Relaxed structures: Ti2SSeTe2

In Ti2SSeTe2, every Ti atom was replaced by Re or Pt. Each began in the structure of Ti2SSeTe2, and the atoms and the lattice relaxed within its symmetry.

Ti2SSeTe2 (R3m), relaxed in r2SCAN+rVV10 (our DFT code):
{"group": "R3m", "cell": {"a": 3.578, "c": 39.235}, "sites": [["S", "3a", 0, 0, 0.2945], ["Se", "3a", 0, 0, 0.7929], ["Te", "3a", 0, 0, 0.376], ["Te", "3a", 0, 0, 0.8786], ["Ti", "3a", 0, 0, 0.1638], ["Ti", "3a", 0, 0, 0.6604]]}

Ti2SSeTe2 (R3m), relaxed in BEEF-vdW (VASP):
{"group": "R3m", "cell": {"a": 3.611, "c": 41.041}, "sites": [["S", "3a", 0, 0, 0.2969], ["Se", "3a", 0, 0, 0.7935], ["Te", "3a", 0, 0, 0.3753], ["Te", "3a", 0, 0, 0.8764], ["Ti", "3a", 0, 0, 0.1631], ["Ti", "3a", 0, 0, 0.6612]]}

Ti2SSeTe2 (R3m), relaxed in LDA (VASP):
{"group": "R3m", "cell": {"a": 3.488, "c": 37.701}, "sites": [["S", "3a", 0, 0, 0.2933], ["Se", "3a", 0, 0, 0.7908], ["Te", "3a", 0, 0, 0.378], ["Te", "3a", 0, 0, 0.8807], ["Ti", "3a", 0, 0, 0.1633], ["Ti", "3a", 0, 0, 0.6603]]}

Re2SSeTe2 (R3m), spin-polarized, unstable to distortion according to a learned potential, relaxed in r2SCAN+rVV10 (our DFT code):
{"group": "R3m", "cell": {"a": 3.45, "c": 38.752}, "sites": [["Re", "3a", 0, 0, 0.1658], ["Re", "3a", 0, 0, 0.6607], ["S", "3a", 0, 0, 0.2928], ["Se", "3a", 0, 0, 0.793], ["Te", "3a", 0, 0, 0.375], ["Te", "3a", 0, 0, 0.8792]]}

Re2SSeTe2 (R3m), spin-polarized, unstable to distortion according to a learned potential, relaxed in LDA (VASP) (doubtful):
{"group": "R3m", "cell": {"a": 3.254, "c": 40.033}, "sites": [["Re", "3a", 0, 0, 0.1651], ["Re", "3a", 0, 0, 0.6597], ["S", "3a", 0, 0, 0.2913], ["Se", "3a", 0, 0, 0.7914], ["Te", "3a", 0, 0, 0.3773], ["Te", "3a", 0, 0, 0.8816]]}

Pt2SSeTe2 (R3m), unstable to distortion according to a learned potential, relaxed in BEEF-vdW (VASP):
{"group": "R3m", "cell": {"a": 3.874, "c": 33.588}, "sites": [["Pt", "3a", 0, 0, 0.3358], ["Pt", "3a", 0, 0, 0.8318], ["S", "3a", 0, 0, 0.7098], ["Se", "3a", 0, 0, 0.209], ["Te", "3a", 0, 0, 0.1209], ["Te", "3a", 0, 0, 0.6265]]}

Pt2SSeTe2 (R3m), unstable to distortion according to a learned potential, relaxed in LDA (VASP):
{"group": "R3m", "cell": {"a": 3.696, "c": 32.014}, "sites": [["Pt", "3a", 0, 0, 0.1666], ["Pt", "3a", 0, 0, 0.6626], ["S", "3a", 0, 0, 0.2876], ["Se", "3a", 0, 0, 0.7878], ["Te", "3a", 0, 0, 0.3786], ["Te", "3a", 0, 0, 0.8833]]}
